Relaxed structures: Fe2AlB2

The amount of C in Fe2AlB2 was varied, by putting it in place of one B atom in cells of 25 and 10 atoms. In each cell the atoms and the lattice relaxed.

C substituting for B in Fe2AlB2 (Cmmm), 10% C, spin-polarized, relaxed in PBE (VASP):
25
Lattice="1.4457 5.5115 2.8637 -1.4457 5.5115 -2.8637 -5.7847 0 2.8647" pbc="T T T"
B -2.855 2.3 0.007
B -0.038 2.3 -0.006
C -1.446 3.162 0
Al -4.341 5.512 0.008
Al -1.446 5.508 0
B -1.446 7.781 0
B -2.888 8.754 0.029
Fe -4.338 1.624 1.433
Fe -5.822 3.903 1.429
Fe -2.855 3.903 1.436
Fe -0.036 3.9 1.425
Fe -5.797 7.125 1.428
Fe -2.88 7.125 1.437
Fe 0.001 7.107 1.41
Fe -4.338 9.417 1.433
Fe -1.411 9.412 1.439
Fe -1.448 1.596 1.454
B -5.789 8.754 2.836
B -2.897 2.275 2.875
B -4.347 3.243 2.857
Al -4.336 5.512 2.858
Al -1.445 5.516 2.875
B -4.334 7.787 2.853
B -2.884 8.754 2.872
Al -4.341 5.516 5.718

C substituting for B in Fe2AlB2 (Cmmm), 25% C, spin-polarized, relaxed in PBE (VASP):
10
Lattice="-2.8565 0.0003 2.8807 2.8565 -0.0003 2.8807 1.4276 5.5103 0" pbc="T T T"
Fe 1.429 1.597 1.425
Fe -0.002 3.909 1.438
Al 0 0.001 2.881
Al 2.856 0.006 2.881
B 0.042 2.302 2.881
B 2.815 2.297 2.881
B -1.429 3.232 2.881
C 1.428 3.192 2.881
Fe 1.429 1.597 4.337
Fe -0.002 3.909 4.323
